Relaxed structures: GaAl7P4As4

One point defect at a time was put into GaAl7P4As4: Al vacancy (site 6 of 7); As-on-P antisite (site 3 of 4); P vacancy (site 4 of 4). The perfect cell has 32 atoms. Its lattice was held, and the atoms relaxed.

A neutral Al vacancy (site 6 of 7) in GaAl7P4As4 (P1), 32-atom cell, spin-polarized, relaxed in r2SCAN:
31
Lattice="-0.0002 -7.8867 0 8.5874 -1.9715 -0.0024 0.4492 1.9717 10.2316" pbc="T T T"
As 1.355 -5.917 0.316
As 1.374 -1.97 0.319
Al 5.396 -7.895 1.244
Al 5.364 -3.935 1.24
As 6.798 -5.897 1.599
As 6.799 -1.988 1.613
Al 2.194 -5.916 2.623
Al 2.214 -1.971 2.625
As 3.612 -7.881 2.944
As 3.601 -3.948 2.938
Ga 7.695 -5.911 3.897
Ga 7.694 -1.977 3.904
P 0.423 -5.919 4.204
P 0.432 -1.968 4.206
Al 4.561 -3.946 5.189
Al 4.598 0 5.202
P 5.903 -5.908 5.467
P 5.9 -1.98 5.467
Al 1.376 -5.908 6.399
Al 1.381 -1.982 6.404
P 2.684 0 6.6
P 2.705 -3.947 6.69
Al 6.817 -5.923 7.66
Al 6.813 -1.966 7.662
P 8.154 -7.888 7.944
P 8.152 -3.943 7.946
Al 3.594 -3.94 8.887
As 4.919 -5.972 9.222
As 4.906 -1.897 9.211
Al 0.448 -5.914 10.143
Al 0.453 -1.976 10.141

A neutral Al vacancy (site 6 of 7) in GaAl7P4As4 (P1), 32-atom cell, spin-polarized, relaxed in PBEsol (doubtful):
31
Lattice="-0.0001 -7.8796 -0.0001 8.5706 -1.9698 -0.0052 0.4449 1.97 10.2225" pbc="T T T"
As 1.629 -1.959 0.121
As 1.293 -5.911 0.334
Al 5.392 -7.876 1.259
Al 5.33 -3.94 1.262
As 6.809 -5.879 1.587
As 6.783 -1.996 1.591
Al 2.179 -1.962 2.539
Al 2.176 -5.917 2.625
As 3.563 -3.938 2.948
As 3.592 -7.882 2.953
Ga 7.686 -5.897 3.904
Ga 7.66 -1.976 3.891
P 0.404 -5.921 4.211
P 0.436 -1.95 4.178
Al 4.538 -3.945 5.198
Al 4.536 0.002 5.245
P 5.881 -5.908 5.463
P 5.865 -1.975 5.454
Al 1.378 -5.954 6.405
Al 1.405 -1.923 6.39
P 2.655 -3.945 6.661
P 2.73 0.006 6.773
Al 6.798 -1.971 7.636
Al 6.806 -5.915 7.656
P 8.124 -7.889 7.947
P 8.142 -3.935 7.933
Al 3.491 -3.945 8.869
As 4.868 -5.936 9.218
As 4.873 -1.959 9.201
Al 0.508 -1.879 10.127
Al 0.487 1.886 10.14

A neutral As-on-P antisite (site 3 of 4) in GaAl7P4As4 (P1), 32-atom cell, relaxed in r2SCAN:
32
Lattice="-0.0002 -7.8867 0 8.5874 -1.9715 -0.0024 0.4492 1.9717 10.2316" pbc="T T T"
As 1.346 -5.914 0.305
As 1.342 -1.973 0.32
Al 5.396 -7.883 1.288
Al 5.396 -3.946 1.296
As 6.781 -5.915 1.613
As 6.781 -1.971 1.616
Al 2.182 -5.914 2.612
Al 2.183 -1.972 2.619
As 3.584 -7.886 2.917
As 3.582 -3.944 2.931
Ga 7.688 -5.91 3.884
Ga 7.695 -1.976 3.895
P 0.413 -5.908 4.194
P 0.419 -1.978 4.197
Al 4.599 -7.886 5.14
Al 4.554 -3.944 5.175
P 5.896 -5.907 5.445
P 5.897 -1.979 5.447
Al 1.351 -5.875 6.375
Al 1.351 -2.011 6.379
P 2.71 -3.943 6.691
As 2.71 0 6.691
Al 6.839 -5.916 7.621
Al 6.854 -1.971 7.616
P 8.152 -7.88 7.944
P 8.151 -3.95 7.945
Al 3.6 -3.941 8.891
Al 3.625 -0.002 8.945
As 5.001 -5.906 9.232
As 5.011 -1.981 9.233
Al 9.005 -7.885 10.163
Al 9.005 -3.944 10.162

A neutral As-on-P antisite (site 3 of 4) in GaAl7P4As4 (P1), 32-atom cell, relaxed in PBEsol:
32
Lattice="-0.0001 -7.8796 -0.0001 8.5706 -1.9698 -0.0052 0.4449 1.97 10.2225" pbc="T T T"
As 1.344 -5.909 0.305
As 1.339 -1.971 0.321
Al 5.381 -7.876 1.286
Al 5.381 -3.943 1.294
As 6.768 -5.909 1.613
As 6.768 -1.969 1.616
Al 2.17 -5.908 2.615
Al 2.172 -1.971 2.622
As 3.572 -7.878 2.917
As 3.57 -3.94 2.931
Ga 7.672 -5.904 3.88
Ga 7.679 -1.974 3.891
P 0.402 -5.902 4.192
P 0.409 -1.976 4.196
Al 4.594 -7.879 5.136
Al 4.547 -3.94 5.172
P 5.886 -5.901 5.436
P 5.886 -1.978 5.438
Al 1.348 -5.868 6.367
Al 1.348 -2.012 6.371
P 2.704 -3.94 6.682
As 2.703 0 6.682
Al 6.828 -5.911 7.607
Al 6.845 -1.969 7.603
P 8.136 -7.873 7.931
P 8.135 -3.948 7.931
Al 3.59 -3.938 8.88
Al 3.616 -0.003 8.936
As 4.992 -5.9 9.218
As 5.004 -1.98 9.219
Al 8.982 -7.878 10.148
Al 8.981 -3.941 10.147

A neutral P vacancy (site 4 of 4) in GaAl7P4As4 (P1), 32-atom cell, spin-polarized, relaxed in r2SCAN:
31
Lattice="-0.0002 -7.8867 0 8.5874 -1.9715 -0.0024 0.4492 1.9717 10.2316" pbc="T T T"
As 1.33 -1.967 0.301
As 1.297 -5.925 0.394
Al 5.354 -7.859 1.311
Al 5.348 -3.982 1.332
As 6.797 -5.927 1.648
As 6.736 -1.972 1.622
Al 2.205 -1.976 2.615
Al 1.881 -5.94 2.844
As 3.509 -7.831 2.946
As 3.493 -4.021 2.958
Ga 7.871 -5.982 3.904
Ga 7.871 -1.901 3.853
P 0.454 -1.968 4.192
Al 4.592 -7.884 5.143
Al 4.619 -3.941 5.139
P 5.955 -5.931 5.405
P 5.96 -1.949 5.384
Al 1.419 -5.894 6.358
Al 1.395 -1.967 6.363
P 2.74 -3.936 6.682
P 2.725 0.015 6.651
Al 6.85 -5.901 7.589
Al 6.842 -1.982 7.582
P 8.165 -7.885 7.866
P 8.175 -3.941 7.925
Al 3.574 -3.954 8.941
Al 3.588 0.017 8.885
As 5.004 -5.91 9.222
As 4.988 -1.971 9.218
Al 8.967 -0.002 10.14
Al 8.986 -3.946 10.162

A neutral P vacancy (site 4 of 4) in GaAl7P4As4 (P1), 32-atom cell, spin-polarized, relaxed in PBEsol:
31
Lattice="-0.0001 -7.8796 -0.0001 8.5706 -1.9698 -0.0052 0.4449 1.97 10.2225" pbc="T T T"
As 1.326 -1.963 0.304
As 1.292 -5.924 0.42
Al 5.329 -7.845 1.315
Al 5.32 -3.99 1.343
As 6.71 -1.972 1.623
As 6.793 -5.925 1.655
Al 2.21 -1.979 2.617
As 3.478 -7.803 2.947
Al 1.783 -5.947 2.905
As 3.456 -4.052 2.964
Ga 7.88 -1.879 3.835
Ga 7.879 -5.994 3.901
P 0.453 -1.964 4.186
Al 4.589 -7.877 5.131
Al 4.624 -3.936 5.125
P 5.959 -5.929 5.386
P 5.967 -1.942 5.358
Al 1.416 -5.879 6.325
Al 1.404 -1.962 6.35
P 2.723 0.023 6.635
P 2.748 -3.929 6.673
Al 6.844 -5.895 7.572
Al 6.832 -1.98 7.564
P 8.154 -7.878 7.843
P 8.166 -3.936 7.907
Al 3.557 -3.952 8.943
Al 3.574 0.023 8.873
As 5 -5.902 9.208
As 4.979 -1.968 9.206
Al 8.937 -7.88 10.122
Al 8.966 -3.947 10.144
